Relaxed structures: MnNi5Cu2

In MnNi5Cu2, every Cu atom was replaced by Fe or Pd. Each began in the structure of MnNi5Cu2, and the atoms and the lattice relaxed within its symmetry.

MnNi5Pd2 (I4/mmm), held on the lattice of MnNi5Cu2, spin-polarized, relaxed in PBEsol (VASP):
{"group": "I4/mmm", "cell": {"a": 3.525, "c": 13.895}, "sites": [["Mn", "2a", 0, 0, 0], ["Ni", "2b", 0, 0, 0.5], ["Ni", "8g", 0, 0.5, 0.1165], ["Pd", "4e", 0, 0, 0.2513]]}
